Relaxed structures: Ni4AuCuSn2

The amount of Co in Ni4AuCuSn2 was varied, by putting it in place of one Ni atom (next to 3 Au, 1 Cu, 6 Ni and 4 Sn) in cells of 32 and 8 atoms. In each cell the atoms and the lattice relaxed.

Co substituting for Ni (next to 3 Au, 1 Cu, 6 Ni and 4 Sn) in Ni4AuCuSn2 (R-3m), 6.25% Co, relaxed in r2SCAN:
{"group": "R3m", "cell": {"a": 8.493, "c": 21.049}, "sites": [["Au", "3a", 0, 0, 0.4987], ["Au", "9b", 0.173, 0.3461, 0.8334], ["Co", "3a", 0, 0, 0.8719], ["Cu", "3a", 0, 0, 0.9937], ["Cu", "9b", 0.1677, 0.3354, 0.3357], ["Ni", "3a", 0, 0, 0.1097], ["Ni", "3a", 0, 0, 0.3704], ["Ni", "3a", 0, 0, 0.6256], ["Ni", "9b", 0.1682, 0.3365, 0.9616], ["Ni", "9b", 0.1694, 0.3389, 0.2171], ["Ni", "9b", 0.1695, 0.3389, 0.7057], ["Ni", "9b", 0.1707, 0.3414, 0.4566], ["Sn", "3a", 0, 0, 0.2502], ["Sn", "3a", 0, 0, 0.7459], ["Sn", "9b", 0.1698, 0.3396, 0.0827], ["Sn", "9b", 0.17, 0.34, 0.5852]]}

Co substituting for Ni (next to 3 Au, 1 Cu, 6 Ni and 4 Sn) in Ni4AuCuSn2 (R-3m), 6.25% Co, relaxed in PBEsol:
{"group": "R3m", "cell": {"a": 8.461, "c": 20.956}, "sites": [["Au", "3a", 0, 0, 0.498], ["Au", "9b", 0.1734, 0.3468, 0.8336], ["Co", "3a", 0, 0, 0.8702], ["Cu", "3a", 0, 0, 0.9929], ["Cu", "9b", 0.1681, 0.3362, 0.336], ["Ni", "3a", 0, 0, 0.1091], ["Ni", "3a", 0, 0, 0.3692], ["Ni", "3a", 0, 0, 0.6246], ["Ni", "9b", 0.1691, 0.3382, 0.9621], ["Ni", "9b", 0.1702, 0.3405, 0.2172], ["Ni", "9b", 0.1703, 0.3405, 0.7061], ["Ni", "9b", 0.1715, 0.343, 0.4572], ["Sn", "3a", 0, 0, 0.2489], ["Sn", "3a", 0, 0, 0.745], ["Sn", "9b", 0.1704, 0.3407, 0.0833], ["Sn", "9b", 0.1707, 0.3413, 0.5853]]}

Co substituting for Ni (next to 3 Au, 1 Cu, 6 Ni and 4 Sn) in Ni4AuCuSn2 (R-3m), 6.25% Co, relaxed in r2SCAN+rVV10:
{"group": "R3m", "cell": {"a": 8.461, "c": 20.946}, "sites": [["Au", "3a", 0, 0, 0.4986], ["Au", "9b", 0.1727, 0.3453, 0.8334], ["Co", "3a", 0, 0, 0.8723], ["Cu", "3a", 0, 0, 0.9942], ["Cu", "9b", 0.1676, 0.3353, 0.3355], ["Ni", "3a", 0, 0, 0.1106], ["Ni", "3a", 0, 0, 0.3702], ["Ni", "3a", 0, 0, 0.6257], ["Ni", "9b", 0.1681, 0.3363, 0.9616], ["Ni", "9b", 0.1693, 0.3386, 0.7058], ["Ni", "9b", 0.1694, 0.3388, 0.2166], ["Ni", "9b", 0.1706, 0.3412, 0.4566], ["Sn", "3a", 0, 0, 0.2499], ["Sn", "3a", 0, 0, 0.7461], ["Sn", "9b", 0.1697, 0.3394, 0.0827], ["Sn", "9b", 0.1698, 0.3396, 0.5852]]}

Co substituting for Ni (next to 3 Au, 1 Cu, 6 Ni and 4 Sn) in Ni4AuCuSn2 (R-3m), 25% Co, relaxed in r2SCAN:
8
Lattice="2.1245 3.6797 0 4.2489 0 0 0 2.4531 -6.9851" pbc="T T T"
Ni 4.249 4.906 -6.155
Sn 2.124 3.68 -5.27
Co 4.249 2.453 -4.466
Au 2.124 1.227 -3.483
Ni 2.124 3.68 -2.533
Sn 4.249 2.453 -1.718
Ni 2.124 1.227 -0.82
Cu 2.124 3.68 -0.004

Co substituting for Ni (next to 3 Au, 1 Cu, 6 Ni and 4 Sn) in Ni4AuCuSn2 (R-3m), 25% Co, relaxed in PBEsol:
8
Lattice="2.1168 3.6665 0 4.2337 0 0 0 2.4443 -6.9499" pbc="T T T"
Ni 4.234 4.889 -6.123
Sn 2.117 3.666 -5.239
Co 4.234 2.444 -4.438
Au 2.117 1.222 -3.466
Ni 2.117 3.666 -2.525
Sn 4.234 2.444 -1.713
Ni 2.117 1.222 -0.816
Cu 2.117 3.666 -0.004

Co substituting for Ni (next to 3 Au, 1 Cu, 6 Ni and 4 Sn) in Ni4AuCuSn2 (R-3m), 25% Co, relaxed in r2SCAN+rVV10:
8
Lattice="2.1165 3.6659 0 4.233 0 0 0 2.4439 -6.9541" pbc="T T T"
Ni 4.233 4.888 -6.127
Sn 2.116 3.666 -5.245
Co 4.233 2.444 -4.445
Au 2.116 1.222 -3.467
Ni 2.116 3.666 -2.524
Sn 4.233 2.444 -1.711
Ni 2.116 1.222 -0.815
Cu 2.116 3.666 -0.005
